Relaxed structures: Mg3NiO4

One point defect at a time was put into Mg3NiO4: Mg vacancy (site 1 of 2); Ni vacancy. The perfect cell has 32 atoms. Its lattice was held, and the atoms relaxed.

Mg3NiO4 (Cmmm), spin-polarized, relaxed in r2SCAN:
{"group": "Cmmm", "cell": {"a": 5.918, "b": 8.382, "c": 2.972}, "sites": [["Mg", "2a", 0, 0, 0], ["Mg", "4f", 0.25, 0.25, 0.5], ["Ni", "2b", 0, 0.5, 0], ["O", "4h", 0.2481, 0, 0.5], ["O", "4i", 0, 0.2484, 0]]}

A neutral Mg vacancy (site 1 of 2) in Mg3NiO4 (Cmmm), 32-atom cell, spin-polarized, relaxed in r2SCAN:
{"group": "Fmmm", "cell": {"a": 5.943, "b": 11.837, "c": 16.765}, "sites": [["Mg", "4a", 0, 0, 0], ["Mg", "8c", 0, 0.25, 0.25], ["Mg", "32p", 0.2447, 0.1237, 0.3761], ["Ni", "8h", 0, 0.2459, 0.5], ["Ni", "8i", 0, 0, 0.2486], ["O", "8i", 0, 0, 0.1231], ["O", "8i", 0, 0, 0.3667], ["O", "16k", 0.25, 0.1252, 0.25], ["O", "16m", 0, 0.2495, 0.3738], ["O", "16o", 0.2338, 0.1388, 0]]}

A neutral Mg vacancy (site 1 of 2) in Mg3NiO4 (Cmmm), 32-atom cell, spin-polarized, relaxed in PBEsol:
{"group": "Fmmm", "cell": {"a": 5.951, "b": 11.814, "c": 16.763}, "sites": [["Mg", "4b", 0, 0, 0.5], ["Mg", "8c", 0, 0.25, 0.25], ["Mg", "32p", 0.2448, 0.1238, 0.1234], ["Ni", "8h", 0, 0.2457, 0], ["Ni", "8i", 0, 0, 0.2516], ["O", "8i", 0, 0, 0.1349], ["O", "8i", 0, 0, 0.3759], ["O", "16k", 0.25, 0.124, 0.25], ["O", "16m", 0, 0.2497, 0.1264], ["O", "16o", 0.2339, 0.1387, 0.5]]}

A neutral Ni vacancy in Mg3NiO4 (Cmmm), 32-atom cell, spin-polarized, relaxed in r2SCAN:
{"group": "Fmmm", "cell": {"a": 5.943, "b": 11.837, "c": 16.765}, "sites": [["Mg", "8h", 0, 0.2419, 0], ["Mg", "8i", 0, 0, 0.2511], ["Mg", "32p", 0.2446, 0.1213, 0.1228], ["Ni", "4b", 0, 0, 0.5], ["Ni", "8c", 0, 0.25, 0.25], ["O", "8i", 0, 0, 0.1339], ["O", "8i", 0, 0, 0.3742], ["O", "16k", 0.25, 0.1285, 0.25], ["O", "16m", 0, 0.2485, 0.1274], ["O", "16o", 0.2238, 0.127, 0.5]]}

A neutral Ni vacancy in Mg3NiO4 (Cmmm), 32-atom cell, spin-polarized, relaxed in PBEsol:
{"group": "Fmmm", "cell": {"a": 5.951, "b": 11.814, "c": 16.763}, "sites": [["Mg", "8h", 0, 0.2417, 0.5], ["Mg", "8i", 0, 0, 0.2487], ["Mg", "32p", 0.245, 0.1217, 0.3775], ["Ni", "4a", 0, 0, 0], ["Ni", "8c", 0, 0.25, 0.25], ["O", "8i", 0, 0, 0.1263], ["O", "8i", 0, 0, 0.3656], ["O", "16k", 0.25, 0.1308, 0.25], ["O", "16m", 0, 0.2489, 0.3716], ["O", "16o", 0.2246, 0.1276, 0]]}
